Computed properties of Pt2S2SeTe (P21/m)

The starting structure is that of PtSe2 (P-3m1), with 1/2 of the Se replaced by S and 1/4 of the Se replaced by Te in one ordered arrangement.

We optimised the atoms and lattice with plane-wave r2SCAN+D3(BJ) in VASP, keeping the symmetry. We then ran the hybrid HSE06+D3(BJ) (VASP) and LDA+SOC (GPAW) on the result. For comparison we relaxed it with rev-vdW-DF2 (VASP).

Computing times, on virtual CPUs of a shared Intel Xeon server
Method | k-points | One run
r2SCAN+D3(BJ) (VASP) | 6×9×3 | not given
r2SCAN+D3(BJ) (GPAW) | 6×9×3 | 4.2 min on 8 CPUs
rev-vdW-DF2 (VASP) | 6×9×3 | not given
LDA+SOC (GPAW) | 6×9×3 | 7 min on 4 CPUs
rSCAN (VASP) | 6×9×3 | not given
rMS-RPBEl (VASP) | 6×9×3 | not given
HSE06+D3(BJ) (VASP) | 4×5×2 | not given
One run is the wall time to compute the 12-atom cell from scratch, at fixed geometry with those k-points, plus any analysis of its bands, orbitals and charges, which differs between methods.

The formation energy's elemental references include the S8 molecule. The density of states is a broadened average over interpolated bands, and can be 20% or more from the value at the Fermi level itself.

The crystal is monoclinic (P21/m). Its primitive cell in extended XYZ format, in Å:
12
Lattice="5.3495 0 -0.0492 0 3.7093 0 -0.1195 0 12.833" pbc="T T T"
S 1.128 2.782 3.827
S 4.019 0.927 2.729
S 1.211 2.782 10.055
S 4.102 0.927 8.957
Se 1.244 0.927 6.943
Se 3.986 2.782 5.841
Te 1.357 0.927 0.601
Te 3.873 2.782 12.183
Pt -0.047 2.782 8.019
Pt 5.277 0.927 4.764
Pt 5.251 2.782 1.7
Pt -0.021 0.927 11.084

Property | r2SCAN+D3(BJ) | HSE06+D3(BJ) | rev-vdW-DF2 | LDA+SOC
Band gap (eV) | 0.11 | 0.35 | 0.00 | 0.00
Formation energy (eV/atom) | −0.438 | n/a | −0.390 | n/a
Volume per atom (Å³) | 21.22 | n/a | 20.78 | n/a
Density of states within 0.4 eV of E_F (states/eV per atom) | n/a | n/a | 0.28 | 0.24